Relaxed structures: Nb6AsP5

In Nb6AsP5, one Nb atom in 30 (site 4 of 4) was replaced by Ti, Zr or W. All runs used one cell of 60 atoms, in which the atoms and the lattice relaxed.

Nb6AsP5 (C2), relaxed in r2SCAN:
{"group": "C2", "cell": {"a": 4.746, "b": 11.548, "c": 7.493, "beta": 108.26}, "sites": [["As", "2b", 0, 0.6665, 0.5], ["Nb", "2a", 0, 0.5007, 0], ["Nb", "2b", 0, 0.2526, 0.5], ["Nb", "4c", 0.1596, 0.9977, 0.331], ["Nb", "4c", 0.1704, 0.7514, 0.8388], ["P", "2a", 0, 0.9178, 0], ["P", "4c", 0.1633, 0.4169, 0.3323], ["P", "4c", 0.1671, 0.1674, 0.8317]]}

Nb6AsP5 (C2), relaxed in r2SCAN+D3(BJ):
{"group": "C2", "cell": {"a": 4.725, "b": 11.471, "c": 7.46, "beta": 108.27}, "sites": [["As", "2b", 0, 0.6665, 0.5], ["Nb", "2a", 0, 0.5006, 0], ["Nb", "2b", 0, 0.2525, 0.5], ["Nb", "4c", 0.1596, 0.9976, 0.331], ["Nb", "4c", 0.1705, 0.7513, 0.8387], ["P", "2a", 0, 0.9179, 0], ["P", "4c", 0.1632, 0.4169, 0.3322], ["P", "4c", 0.1671, 0.1675, 0.8316]]}

Ti substituting for Nb (site 4 of 4) in Nb6AsP5 (C2), 1 in 30, relaxed in r2SCAN:
{"group": "C2", "cell": {"a": 17.082, "b": 11.541, "c": 10.076, "beta": 101.33}, "sites": [["As", "2a", 0, 0.0662, 0], ["As", "4c", 0.0988, 0.5674, 0.1985], ["As", "4c", 0.2001, 0.0663, 0.3999], ["Nb", "2b", 0, 0.901, 0.5], ["Nb", "4c", 0.0004, 0.8979, 0.1708], ["Nb", "4c", 0.0015, 0.6511, 0.6646], ["Nb", "4c", 0.0986, 0.1512, 0.5358], ["Nb", "4c", 0.0997, 0.3983, 0.0297], ["Nb", "4c", 0.0999, 0.153, 0.2], ["Nb", "4c", 0.1001, 0.4012, 0.7003], ["Nb", "4c", 0.1005, 0.3984, 0.3698], ["Nb", "4c", 0.1014, 0.1514, 0.8642], ["Nb", "4c", 0.1985, 0.6509, 0.736], ["Nb", "4c", 0.1991, 0.8976, 0.2294], ["Nb", "4c", 0.1995, 0.9007, 0.9003], ["Nb", "4c", 0.1998, 0.6522, 0.3995], ["Nb", "4c", 0.2002, 0.8978, 0.57], ["Nb", "4c", 0.2018, 0.651, 0.0642], ["P", "2b", 0, 0.3182, 0.5], ["P", "4c", 0.0003, 0.3175, 0.1677], ["P", "4c", 0.0008, 0.0676, 0.333], ["P", "4c", 0.0987, 0.568, 0.8668], ["P", "4c", 0.0992, 0.8142, 0.0317], ["P", "4c", 0.0998, 0.8178, 0.7], ["P", "4c", 0.1, 0.8166, 0.3679], ["P", "4c", 0.1009, 0.5675, 0.5332], ["P", "4c", 0.1989, 0.0673, 0.0668], ["P", "4c", 0.1999, 0.3172, 0.2316], ["P", "4c", 0.2002, 0.3181, 0.9001], ["P", "4c", 0.2004, 0.3168, 0.5683], ["P", "4c", 0.2007, 0.0671, 0.7333], ["Ti", "2a", 0, 0.6513, 0]]}

Ti substituting for Nb (site 4 of 4) in Nb6AsP5 (C2), 1 in 30, relaxed in PBE:
{"group": "C2", "cell": {"a": 17.148, "b": 11.52, "c": 10.086, "beta": 101.29}, "sites": [["As", "2a", 0, 0.0664, 0], ["As", "4c", 0.0987, 0.5677, 0.1982], ["As", "4c", 0.2001, 0.0665, 0.4], ["Nb", "2b", 0, 0.9007, 0.5], ["Nb", "4c", 0.0005, 0.8974, 0.1709], ["Nb", "4c", 0.0016, 0.6513, 0.6641], ["Nb", "4c", 0.0985, 0.1514, 0.5361], ["Nb", "4c", 0.0997, 0.3977, 0.0296], ["Nb", "4c", 0.1, 0.1532, 0.2], ["Nb", "4c", 0.1002, 0.4009, 0.7003], ["Nb", "4c", 0.1007, 0.3979, 0.3699], ["Nb", "4c", 0.1014, 0.1516, 0.864], ["Nb", "4c", 0.1985, 0.651, 0.7363], ["Nb", "4c", 0.199, 0.8971, 0.2293], ["Nb", "4c", 0.1995, 0.9004, 0.9003], ["Nb", "4c", 0.1998, 0.6522, 0.3993], ["Nb", "4c", 0.2003, 0.8973, 0.5702], ["Nb", "4c", 0.2018, 0.6511, 0.0639], ["P", "2b", 0, 0.3183, 0.5], ["P", "4c", 0.0003, 0.3176, 0.168], ["P", "4c", 0.0009, 0.0679, 0.3329], ["P", "4c", 0.0985, 0.5683, 0.8669], ["P", "4c", 0.0992, 0.8142, 0.0314], ["P", "4c", 0.0998, 0.8178, 0.7001], ["P", "4c", 0.1001, 0.8167, 0.3681], ["P", "4c", 0.101, 0.5677, 0.5331], ["P", "4c", 0.1988, 0.0675, 0.0668], ["P", "4c", 0.1999, 0.3172, 0.2314], ["P", "4c", 0.2002, 0.3181, 0.9001], ["P", "4c", 0.2005, 0.3169, 0.5685], ["P", "4c", 0.2008, 0.0673, 0.7333], ["Ti", "2a", 0, 0.652, 0]]}

Ti substituting for Nb (site 4 of 4) in Nb6AsP5 (C2), 1 in 30, relaxed in r2SCAN+D3(BJ):
{"group": "C2", "cell": {"a": 17.013, "b": 11.465, "c": 10.025, "beta": 101.32}, "sites": [["As", "2a", 0, 0.0663, 0], ["As", "4c", 0.0987, 0.5676, 0.1983], ["As", "4c", 0.2001, 0.0664, 0.3999], ["Nb", "2b", 0, 0.9008, 0.5], ["Nb", "4c", 0.0004, 0.8977, 0.1707], ["Nb", "4c", 0.0015, 0.651, 0.6644], ["Nb", "4c", 0.0986, 0.1511, 0.5358], ["Nb", "4c", 0.0997, 0.3983, 0.0297], ["Nb", "4c", 0.0999, 0.153, 0.2], ["Nb", "4c", 0.1001, 0.4012, 0.7003], ["Nb", "4c", 0.1005, 0.3983, 0.3697], ["Nb", "4c", 0.1014, 0.1514, 0.8642], ["Nb", "4c", 0.1986, 0.6509, 0.7361], ["Nb", "4c", 0.199, 0.8975, 0.2294], ["Nb", "4c", 0.1995, 0.9006, 0.9003], ["Nb", "4c", 0.1998, 0.6522, 0.3994], ["Nb", "4c", 0.2002, 0.8978, 0.57], ["Nb", "4c", 0.2018, 0.651, 0.0641], ["P", "2b", 0, 0.3183, 0.5], ["P", "4c", 0.0003, 0.3175, 0.1677], ["P", "4c", 0.0008, 0.0677, 0.333], ["P", "4c", 0.0986, 0.5682, 0.8669], ["P", "4c", 0.0991, 0.8141, 0.0316], ["P", "4c", 0.0998, 0.8178, 0.7], ["P", "4c", 0.1001, 0.8167, 0.368], ["P", "4c", 0.101, 0.5676, 0.5331], ["P", "4c", 0.1989, 0.0673, 0.0668], ["P", "4c", 0.1999, 0.3172, 0.2316], ["P", "4c", 0.2002, 0.3182, 0.9001], ["P", "4c", 0.2004, 0.3169, 0.5684], ["P", "4c", 0.2007, 0.0671, 0.7333], ["Ti", "2a", 0, 0.6512, 0]]}

Zr substituting for Nb (site 4 of 4) in Nb6AsP5 (C2), 1 in 30, relaxed in r2SCAN:
{"group": "C2", "cell": {"a": 17.12, "b": 11.572, "c": 10.093, "beta": 101.31}, "sites": [["As", "2a", 0, 0.067, 0], ["As", "4c", 0.102, 0.5648, 0.2034], ["As", "4c", 0.1995, 0.066, 0.4001], ["Nb", "2b", 0, 0.9008, 0.5], ["Nb", "4c", 0.0004, 0.8991, 0.1713], ["Nb", "4c", 0.0015, 0.6507, 0.6646], ["Nb", "4c", 0.0985, 0.151, 0.5358], ["Nb", "4c", 0.0999, 0.3972, 0.03], ["Nb", "4c", 0.0999, 0.1531, 0.2002], ["Nb", "4c", 0.1004, 0.4003, 0.6994], ["Nb", "4c", 0.1006, 0.3972, 0.3709], ["Nb", "4c", 0.1016, 0.1517, 0.8642], ["Nb", "4c", 0.1991, 0.6508, 0.7349], ["Nb", "4c", 0.1998, 0.8986, 0.2302], ["Nb", "4c", 0.2, 0.8977, 0.5699], ["Nb", "4c", 0.2004, 0.9019, 0.8999], ["Nb", "4c", 0.2005, 0.6524, 0.4011], ["Nb", "4c", 0.2022, 0.6515, 0.0644], ["P", "2b", 0, 0.3175, 0.5], ["P", "4c", 0.0002, 0.3174, 0.1679], ["P", "4c", 0.0007, 0.0677, 0.333], ["P", "4c", 0.0998, 0.8176, 0.7004], ["P", "4c", 0.1001, 0.8164, 0.3677], ["P", "4c", 0.1009, 0.5671, 0.5331], ["P", "4c", 0.1014, 0.5657, 0.8643], ["P", "4c", 0.1017, 0.8192, 0.0323], ["P", "4c", 0.199, 0.0681, 0.0668], ["P", "4c", 0.1999, 0.3167, 0.2322], ["P", "4c", 0.2002, 0.3181, 0.9], ["P", "4c", 0.2004, 0.3166, 0.568], ["P", "4c", 0.2005, 0.0675, 0.7328], ["Zr", "2a", 0, 0.6518, 0]]}

Zr substituting for Nb (site 4 of 4) in Nb6AsP5 (C2), 1 in 30, relaxed in PBE:
{"group": "C2", "cell": {"a": 17.176, "b": 11.553, "c": 10.105, "beta": 101.28}, "sites": [["As", "2a", 0, 0.0671, 0], ["As", "4c", 0.1019, 0.5649, 0.2031], ["As", "4c", 0.1995, 0.0662, 0.4001], ["Nb", "2b", 0, 0.9006, 0.5], ["Nb", "4c", 0.0005, 0.8987, 0.1713], ["Nb", "4c", 0.0016, 0.6506, 0.6642], ["Nb", "4c", 0.0985, 0.1512, 0.5361], ["Nb", "4c", 0.0999, 0.1533, 0.2002], ["Nb", "4c", 0.0999, 0.3967, 0.0298], ["Nb", "4c", 0.1004, 0.4, 0.6994], ["Nb", "4c", 0.1007, 0.3968, 0.3711], ["Nb", "4c", 0.1016, 0.1518, 0.8639], ["Nb", "4c", 0.1991, 0.651, 0.7352], ["Nb", "4c", 0.1997, 0.8981, 0.2301], ["Nb", "4c", 0.2001, 0.8972, 0.5701], ["Nb", "4c", 0.2004, 0.9017, 0.8999], ["Nb", "4c", 0.2005, 0.6524, 0.4011], ["Nb", "4c", 0.2021, 0.6516, 0.0641], ["P", "2b", 0, 0.3176, 0.5], ["P", "4c", 0.0002, 0.3175, 0.1681], ["P", "4c", 0.0008, 0.0679, 0.333], ["P", "4c", 0.0998, 0.8177, 0.7004], ["P", "4c", 0.1001, 0.8164, 0.3678], ["P", "4c", 0.101, 0.5673, 0.5331], ["P", "4c", 0.1013, 0.5659, 0.8645], ["P", "4c", 0.1016, 0.8193, 0.032], ["P", "4c", 0.1989, 0.0683, 0.0669], ["P", "4c", 0.1998, 0.3169, 0.2321], ["P", "4c", 0.2002, 0.3182, 0.9], ["P", "4c", 0.2005, 0.3167, 0.5682], ["P", "4c", 0.2007, 0.0678, 0.7328], ["Zr", "2a", 0, 0.6519, 0]]}

Zr substituting for Nb (site 4 of 4) in Nb6AsP5 (C2), 1 in 30, relaxed in r2SCAN+D3(BJ):
{"group": "C2", "cell": {"a": 17.048, "b": 11.497, "c": 10.044, "beta": 101.3}, "sites": [["As", "2a", 0, 0.0671, 0], ["As", "4c", 0.102, 0.5649, 0.2033], ["As", "4c", 0.1995, 0.0661, 0.4001], ["Nb", "2b", 0, 0.9007, 0.5], ["Nb", "4c", 0.0004, 0.899, 0.1712], ["Nb", "4c", 0.0015, 0.6506, 0.6645], ["Nb", "4c", 0.0985, 0.151, 0.5358], ["Nb", "4c", 0.0999, 0.1531, 0.2002], ["Nb", "4c", 0.0999, 0.3971, 0.03], ["Nb", "4c", 0.1004, 0.4002, 0.6994], ["Nb", "4c", 0.1006, 0.3971, 0.3708], ["Nb", "4c", 0.1015, 0.1517, 0.8641], ["Nb", "4c", 0.1992, 0.6508, 0.735], ["Nb", "4c", 0.1998, 0.8985, 0.2303], ["Nb", "4c", 0.2, 0.8976, 0.5699], ["Nb", "4c", 0.2004, 0.9018, 0.8999], ["Nb", "4c", 0.2005, 0.6523, 0.4011], ["Nb", "4c", 0.2021, 0.6514, 0.0644], ["P", "2b", 0, 0.3176, 0.5], ["P", "4c", 0.0002, 0.3175, 0.1679], ["P", "4c", 0.0007, 0.0678, 0.333], ["P", "4c", 0.0998, 0.8176, 0.7004], ["P", "4c", 0.1001, 0.8164, 0.3677], ["P", "4c", 0.101, 0.5672, 0.533], ["P", "4c", 0.1014, 0.5658, 0.8644], ["P", "4c", 0.1017, 0.8192, 0.0322], ["P", "4c", 0.1989, 0.0681, 0.0669], ["P", "4c", 0.1999, 0.3168, 0.2322], ["P", "4c", 0.2002, 0.3182, 0.9], ["P", "4c", 0.2004, 0.3166, 0.568], ["P", "4c", 0.2005, 0.0676, 0.7328], ["Zr", "2a", 0, 0.6517, 0]]}

W substituting for Nb (site 4 of 4) in Nb6AsP5 (C2), 1 in 30, relaxed in r2SCAN:
{"group": "C2", "cell": {"a": 17.025, "b": 11.508, "c": 10.11, "beta": 101.38}, "sites": [["As", "2a", 0, 0.0661, 0], ["As", "4c", 0.0989, 0.5675, 0.1979], ["As", "4c", 0.2004, 0.0667, 0.3999], ["Nb", "2b", 0, 0.9007, 0.5], ["Nb", "4c", 0.0004, 0.8964, 0.1692], ["Nb", "4c", 0.0013, 0.652, 0.664], ["Nb", "4c", 0.0987, 0.1515, 0.5359], ["Nb", "4c", 0.0993, 0.398, 0.03], ["Nb", "4c", 0.0996, 0.4009, 0.7005], ["Nb", "4c", 0.1001, 0.1522, 0.1999], ["Nb", "4c", 0.1002, 0.3979, 0.3693], ["Nb", "4c", 0.1013, 0.1509, 0.8642], ["Nb", "4c", 0.1981, 0.6516, 0.7365], ["Nb", "4c", 0.1994, 0.897, 0.2299], ["Nb", "4c", 0.1996, 0.6531, 0.3993], ["Nb", "4c", 0.1997, 0.8996, 0.9], ["Nb", "4c", 0.2008, 0.8978, 0.5701], ["Nb", "4c", 0.2011, 0.6511, 0.064], ["P", "2b", 0, 0.3183, 0.5], ["P", "4c", 0.0003, 0.3165, 0.1683], ["P", "4c", 0.0008, 0.0672, 0.3333], ["P", "4c", 0.0977, 0.5686, 0.8686], ["P", "4c", 0.0984, 0.8154, 0.0315], ["P", "4c", 0.1001, 0.8183, 0.6995], ["P", "4c", 0.1004, 0.8175, 0.3687], ["P", "4c", 0.1005, 0.5677, 0.5332], ["P", "4c", 0.1994, 0.0668, 0.0666], ["P", "4c", 0.1997, 0.3169, 0.2314], ["P", "4c", 0.1998, 0.3176, 0.9], ["P", "4c", 0.2, 0.3172, 0.5684], ["P", "4c", 0.2009, 0.0673, 0.7336], ["W", "2a", 0, 0.6534, 0]]}

W substituting for Nb (site 4 of 4) in Nb6AsP5 (C2), 1 in 30, relaxed in PBE:
{"group": "C2", "cell": {"a": 17.069, "b": 11.499, "c": 10.128, "beta": 101.37}, "sites": [["As", "2a", 0, 0.0662, 0], ["As", "4c", 0.0991, 0.5675, 0.1982], ["As", "4c", 0.2004, 0.0668, 0.3999], ["Nb", "2b", 0, 0.9006, 0.5], ["Nb", "4c", 0.0005, 0.8961, 0.1695], ["Nb", "4c", 0.0014, 0.652, 0.6637], ["Nb", "4c", 0.0986, 0.1514, 0.5361], ["Nb", "4c", 0.0991, 0.3977, 0.0298], ["Nb", "4c", 0.0996, 0.4008, 0.7005], ["Nb", "4c", 0.1001, 0.1521, 0.1998], ["Nb", "4c", 0.1003, 0.3975, 0.3695], ["Nb", "4c", 0.1014, 0.1508, 0.864], ["Nb", "4c", 0.198, 0.6516, 0.7367], ["Nb", "4c", 0.1994, 0.8967, 0.2297], ["Nb", "4c", 0.1996, 0.6531, 0.3994], ["Nb", "4c", 0.1997, 0.8996, 0.9], ["Nb", "4c", 0.2009, 0.8975, 0.5703], ["Nb", "4c", 0.2013, 0.6511, 0.0638], ["P", "2b", 0, 0.3184, 0.5], ["P", "4c", 0.0003, 0.3165, 0.1685], ["P", "4c", 0.0009, 0.0674, 0.3332], ["P", "4c", 0.0977, 0.5687, 0.8684], ["P", "4c", 0.0986, 0.8157, 0.0314], ["P", "4c", 0.1001, 0.8186, 0.6995], ["P", "4c", 0.1004, 0.8177, 0.3689], ["P", "4c", 0.1006, 0.5678, 0.5332], ["P", "4c", 0.1993, 0.067, 0.0667], ["P", "4c", 0.1996, 0.317, 0.2312], ["P", "4c", 0.1997, 0.3179, 0.9], ["P", "4c", 0.2, 0.3173, 0.5686], ["P", "4c", 0.201, 0.0675, 0.7335], ["W", "2a", 0, 0.6534, 0]]}

W substituting for Nb (site 4 of 4) in Nb6AsP5 (C2), 1 in 30, relaxed in r2SCAN+D3(BJ):
{"group": "C2", "cell": {"a": 16.951, "b": 11.433, "c": 10.063, "beta": 101.38}, "sites": [["As", "2a", 0, 0.0662, 0], ["As", "4c", 0.0989, 0.5675, 0.198], ["As", "4c", 0.2004, 0.0667, 0.3999], ["Nb", "2b", 0, 0.9007, 0.5], ["Nb", "4c", 0.0004, 0.8964, 0.1692], ["Nb", "4c", 0.0013, 0.652, 0.6639], ["Nb", "4c", 0.0987, 0.1514, 0.5359], ["Nb", "4c", 0.0992, 0.3979, 0.03], ["Nb", "4c", 0.0996, 0.4009, 0.7005], ["Nb", "4c", 0.1001, 0.1521, 0.1999], ["Nb", "4c", 0.1003, 0.3978, 0.3693], ["Nb", "4c", 0.1013, 0.1509, 0.8642], ["Nb", "4c", 0.1981, 0.6516, 0.7365], ["Nb", "4c", 0.1994, 0.8969, 0.2299], ["Nb", "4c", 0.1996, 0.6531, 0.3993], ["Nb", "4c", 0.1997, 0.8996, 0.9], ["Nb", "4c", 0.2008, 0.8977, 0.5701], ["Nb", "4c", 0.2011, 0.651, 0.064], ["P", "2b", 0, 0.3184, 0.5], ["P", "4c", 0.0003, 0.3165, 0.1684], ["P", "4c", 0.0008, 0.0673, 0.3333], ["P", "4c", 0.0977, 0.5686, 0.8685], ["P", "4c", 0.0985, 0.8156, 0.0315], ["P", "4c", 0.1001, 0.8184, 0.6995], ["P", "4c", 0.1004, 0.8176, 0.3687], ["P", "4c", 0.1005, 0.5677, 0.5332], ["P", "4c", 0.1994, 0.0669, 0.0666], ["P", "4c", 0.1997, 0.317, 0.2314], ["P", "4c", 0.1998, 0.3177, 0.9], ["P", "4c", 0.2, 0.3172, 0.5684], ["P", "4c", 0.201, 0.0673, 0.7335], ["W", "2a", 0, 0.6533, 0]]}
